Relaxed structures: Ag2ZnAlTe4

In Ag2ZnAlTe4, a fraction x of the Zn atoms was replaced by Cd. Every composition used one cell of 16 atoms with 2 of these sites, and the atoms and the lattice relaxed.

Ag2ZnAlTe4 (C2), relaxed in r2SCAN+D4:
{"group": "C2", "cell": {"a": 8.884, "b": 12.092, "c": 6.284, "beta": 134.96}, "sites": [["Ag", "2a", 0, 0, 0], ["Ag", "2b", 0, 0.75, 0.5], ["Al", "2b", 0, 0.2499, 0.5], ["Te", "4c", 0.2332, 0.3752, 0.4841], ["Te", "4c", 0.2493, 0.125, 0.9826], ["Zn", "2a", 0, 0.4998, 0]]}

Ag4ZnCdAl2Te8 (C2), relaxed in PBEsol:
{"group": "C2", "cell": {"a": 8.841, "b": 12.33, "c": 8.84, "beta": 90.04}, "sites": [["Ag", "2a", 0, 0.9971, 0], ["Ag", "2b", 0, 0.5034, 0.5], ["Ag", "4c", 0.2452, 0.7498, 0.745], ["Al", "4c", 0.2493, 0.25, 0.7456], ["Cd", "2a", 0, 0.5015, 0], ["Te", "4c", 0.0037, 0.3701, 0.7436], ["Te", "4c", 0.0086, 0.8752, 0.2568], ["Te", "4c", 0.2426, 0.1221, 0.5067], ["Te", "4c", 0.2435, 0.1326, 0.9939], ["Zn", "2b", 0, 0.9982, 0.5]]}

Ag4ZnCdAl2Te8 (C2), relaxed in r2SCAN+D4:
{"group": "C2", "cell": {"a": 8.932, "b": 12.294, "c": 8.935, "beta": 90.08}, "sites": [["Ag", "2a", 0, 0.9963, 0], ["Ag", "2b", 0, 0.5046, 0.5], ["Ag", "4c", 0.2449, 0.7496, 0.7451], ["Al", "4c", 0.2484, 0.2501, 0.7453], ["Cd", "2a", 0, 0.5018, 0], ["Te", "4c", 0.0058, 0.3699, 0.7443], ["Te", "4c", 0.012, 0.8744, 0.2584], ["Te", "4c", 0.2407, 0.1225, 0.5093], ["Te", "4c", 0.2443, 0.1335, 0.9909], ["Zn", "2b", 0, 0.9977, 0.5]]}

Ag2CdAlTe4 (C2), relaxed in r2SCAN:
{"group": "C2", "cell": {"a": 9.023, "b": 12.556, "c": 6.379, "beta": 134.98}, "sites": [["Ag", "2a", 0, 0.9999, 0], ["Ag", "2b", 0, 0.75, 0.5], ["Al", "2b", 0, 0.25, 0.5], ["Cd", "2a", 0, 0.5, 0], ["Te", "4c", 0.2359, 0.131, 0.9807], ["Te", "4c", 0.2447, 0.3691, 0.5088]]}

Ag2CdAlTe4 (C2), relaxed in PBEsol:
{"group": "C2", "cell": {"a": 8.887, "b": 12.514, "c": 6.284, "beta": 134.96}, "sites": [["Ag", "2a", 0, 0, 0], ["Ag", "2b", 0, 0.75, 0.5], ["Al", "2b", 0, 0.2499, 0.5], ["Cd", "2a", 0, 0.4999, 0], ["Te", "4c", 0.238, 0.1302, 0.9871], ["Te", "4c", 0.249, 0.3699, 0.5112]]}

Ag2CdAlTe4 (C2), relaxed in r2SCAN+D4:
{"group": "C2", "cell": {"a": 8.973, "b": 12.508, "c": 6.345, "beta": 134.94}, "sites": [["Ag", "2a", 0, 0.9999, 0], ["Ag", "2b", 0, 0.75, 0.5], ["Al", "2b", 0, 0.2498, 0.5], ["Cd", "2a", 0, 0.4999, 0], ["Te", "4c", 0.2363, 0.131, 0.9816], ["Te", "4c", 0.245, 0.3692, 0.509]]}
